Computed properties of Ga7BN8 (Pm)

Ga7BN8 was built from Ga7AlAs8 (Pm; itself made from GaAs by substitution) by replacing Al by B, then replacing As by N.

The geometry is from r2SCAN (our DFT code, 500 eV cutoff) under symmetry constraints. Single-point runs followed with the hybrid HSE06@PBE (GPAW). Values from PBEsol (our DFT code) follow a separate relaxation.

Computing times, on virtual CPUs of a shared Intel Xeon (Granite Rapids) server
Method | k-points | One run
r2SCAN (our DFT code) | 5×4×5 | 3.8 min on 1 CPU
PBEsol (our DFT code) | 5×4×5 | 2.2 min on 1 CPU
GLLB-SC (GPAW) | 5×4×5 | not given
HSE06@PBE (GPAW) | 3×2×3 | not given
One run is the wall time to compute the 16-atom cell from scratch, at fixed geometry with those k-points, plus any analysis of its bands, orbitals and charges, which differs between methods.

The crystal is monoclinic (Pm). Its primitive cell in extended XYZ format, in Å:
16
Lattice="-5.0467 0 0.0022 0 6.2289 0 0.0023 0 -5.3712" pbc="T T T"
B -5.034 3.114 -3.579
Ga -5.046 1.635 -0.894
Ga -2.504 1.626 -4.443
Ga -2.511 3.114 -1.881
Ga -5.046 4.594 -0.894
Ga -2.504 4.603 -4.443
Ga -5.041 0 -3.564
Ga -2.524 0 -1.767
N -1.928 1.584 -0.893
N -4.471 1.775 -4.369
N -1.602 3.114 -3.586
N -4.467 3.114 -2.061
N -1.928 4.645 -0.893
N -4.471 4.454 -4.369
N -1.932 0 -3.594
N -4.447 0 -1.716

At 0 K, r2SCAN finds no imaginary vibration at the zone centre.

Band gap (eV): r2SCAN gives 2.66, HSE06@PBE gives 3.56, PBEsol gives 2.18
Formation energy (eV/atom): r2SCAN gives −0.644, PBEsol gives −0.596
Volume per atom (Å³): r2SCAN gives 10.55, PBEsol gives 10.54
Mean static permittivity: PBEsol gives 10.6

In r2SCAN the gap is direct; the valence edge is mainly N p; the conduction edge is mainly Ga s and N s. The tight-binding model GFN1-xTB disagrees on the volume per atom, giving 11.80 Å³.